Relaxed structures: TiAl

In TiAl, every Ti atom was replaced by Zr, Nb or Ta. Each began in the structure of TiAl, and the atoms and the lattice relaxed within its symmetry.

ZrAl (R-3m), unstable to distortion according to a learned potential, relaxed in PBE (GPAW):
{"group": "R-3m", "cell": {"a": 3.088, "c": 14.649}, "sites": [["Al", "3a", 0, 0, 0], ["Zr", "3b", 0, 0, 0.5]]}

NbAl (R-3m), unstable to distortion according to a learned potential, relaxed in PBE (GPAW):
{"group": "R-3m", "cell": {"a": 2.924, "c": 14.079}, "sites": [["Al", "3a", 0, 0, 0], ["Nb", "3b", 0, 0, 0.5]]}

TaAl (R-3m), relaxed in PBE (GPAW):
{"group": "R-3m", "cell": {"a": 2.923, "c": 14.08}, "sites": [["Al", "3a", 0, 0, 0], ["Ta", "3b", 0, 0, 0.5]]}

ZrAl (R-3m), held on the lattice of TiAl, relaxed in PBE (GPAW):
{"group": "R-3m", "cell": {"a": 2.884, "c": 14.004}, "sites": [["Al", "3a", 0, 0, 0], ["Zr", "3b", 0, 0, 0.5]]}
